Relaxed structures: HgGa2Te2Se2

In HgGa2Te2Se2, a fraction x of the Ga atoms was replaced by Al. Every composition used one cell of 7 atoms with 2 of these sites, and the atoms and the lattice relaxed.

HgGa2Te2Se2 (P1), relaxed in HSE06 (VASP):
7
Lattice="5.9834 -0.0089 -0.0553 -0.0143 6.0571 -0.1622 -2.994 -3.0448 5.8193" pbc="T T T"
Ga 2.973 3.089 -0.087
Se 4.411 4.419 1.354
Te 1.54 1.639 1.582
Ga 3.1 -0.076 2.834
Te 1.316 -1.537 4.113
Se -1.391 1.35 4.195
Hg 2.959 2.949 5.58

HgGa2Te2Se2 (P1), relaxed in LDA (SIESTA):
7
Lattice="5.8463 -0.0066 -0.0507 -0.0116 5.912 -0.119 -2.9226 -2.9336 5.7517" pbc="T T T"
Ga 2.913 3.021 -0.066
Se 4.379 4.253 1.448
Te 1.421 1.665 1.606
Ga 3.028 -0.037 2.813
Te 1.233 -1.527 4.047
Se -1.289 1.442 4.099
Hg 2.9 2.876 5.567

HgAlGaTe2Se2 (P1), relaxed in PBEsol (GPAW):
7
Lattice="5.8812 -0.0072 -0.0543 -0.0124 5.9592 -0.1376 -2.9428 -2.9735 5.7948" pbc="T T T"
Al 2.923 3.067 -0.075
Se 4.375 4.303 1.4
Te 1.465 1.648 1.595
Ga 3.04 -0.061 2.828
Te 1.26 -1.529 4.095
Se -1.32 1.396 4.154
Hg 2.917 2.902 5.584

HgAlGaTe2Se2 (P1), relaxed in HSE06 (VASP):
7
Lattice="5.9796 -0.0096 -0.0573 -0.015 6.0587 -0.1629 -2.9936 -3.0457 5.8291" pbc="T T T"
Al 2.969 3.108 -0.088
Se 4.392 4.418 1.337
Te 1.552 1.634 1.573
Ga 3.094 -0.083 2.837
Te 1.315 -1.528 4.133
Se -1.391 1.329 4.217
Hg 2.959 2.954 5.586

HgAlGaTe2Se2 (P1), relaxed in LDA (SIESTA):
7
Lattice="5.8385 -0.0068 -0.0518 -0.0118 5.9038 -0.117 -2.9193 -2.9267 5.7774" pbc="T T T"
Al 2.906 3.041 -0.067
Se 4.356 4.246 1.444
Te 1.428 1.656 1.599
Ga 3.019 -0.04 2.826
Te 1.239 -1.512 4.085
Se -1.287 1.427 4.126
Hg 2.901 2.868 5.594

HgAl2Te2Se2 (P1), relaxed in PBEsol (GPAW):
7
Lattice="5.9017 -0.008 -0.0517 -0.0133 5.9799 -0.1439 -2.9506 -2.9905 5.7603" pbc="T T T"
Al 2.929 3.07 -0.075
Se 4.374 4.331 1.389
Te 1.484 1.641 1.595
Al 3.074 -0.069 2.812
Te 1.27 -1.529 4.059
Se -1.34 1.373 4.126
Hg 2.925 2.922 5.542

HgAl2Te2Se2 (P1), relaxed in HSE06 (VASP):
7
Lattice="5.9917 -0.0102 -0.0554 -0.0158 6.0695 -0.1679 -2.9978 -3.0563 5.8037" pbc="T T T"
Al 2.972 3.108 -0.089
Se 4.384 4.437 1.33
Te 1.57 1.626 1.574
Al 3.118 -0.089 2.825
Te 1.324 -1.525 4.105
Se -1.408 1.307 4.195
Hg 2.964 2.969 5.555

HgAl2Te2Se2 (P1), relaxed in LDA (SIESTA):
7
Lattice="5.8602 -0.0067 -0.0489 -0.0119 5.927 -0.1214 -2.9279 -2.9439 5.7331" pbc="T T T"
Al 2.915 3.045 -0.066
Se 4.355 4.276 1.431
Te 1.447 1.652 1.596
Al 3.048 -0.042 2.805
Te 1.253 -1.511 4.043
Se -1.304 1.408 4.092
Hg 2.909 2.883 5.547
